Relaxed structures: W2S3Se

One point defect at a time was put into W2S3Se: W vacancy (next to 3 S and 3 Se); H interstitial. The perfect cell has 24 atoms. Its lattice was held, and the atoms relaxed.

A neutral W vacancy (next to 3 S and 3 Se) in W2S3Se (P3m1), 24-atom cell, spin-polarized, relaxed in PBE+D3(BJ) (GPAW):
{"group": "P3m1", "cell": {"a": 6.365, "c": 12.281}, "sites": [["S", "1a", 0, 0, 0.1188], ["S", "1a", 0, 0, 0.3734], ["S", "1c", "2/3", "1/3", 0.8851], ["S", "3d", 0.001, 0.5005, 0.1181], ["S", "3d", 0.1604, 0.3209, 0.8803], ["S", "3d", 0.5005, 0.001, 0.3733], ["Se", "1c", "2/3", "1/3", 0.626], ["Se", "3d", 0.1664, 0.3327, 0.6163], ["W", "1c", "2/3", "1/3", 0.2451], ["W", "3d", 0.0107, 0.5054, 0.7641], ["W", "3d", 0.1667, 0.3335, 0.246]]}

A neutral H interstitial in W2S3Se (P3m1), 24-atom cell, relaxed in PBE+D3(BJ) (GPAW):
{"group": "P3m1", "cell": {"a": 6.365, "c": 12.281}, "sites": [["H", "1a", 0, 0, 0.7473], ["S", "1b", "1/3", "2/3", 0.8849], ["S", "1c", "2/3", "1/3", 0.1146], ["S", "1c", "2/3", "1/3", 0.3701], ["S", "3d", 0.1666, 0.3332, 0.3699], ["S", "3d", 0.1667, 0.3335, 0.1148], ["S", "3d", 0.336, 0.168, 0.8791], ["Se", "1b", "1/3", "2/3", 0.6038], ["Se", "3d", 0.3352, 0.1676, 0.6091], ["W", "1b", "1/3", "2/3", 0.2424], ["W", "1c", "2/3", "1/3", 0.7515], ["W", "3d", 0.1736, 0.3472, 0.7521], ["W", "3d", 0.3336, 0.1668, 0.2423]]}
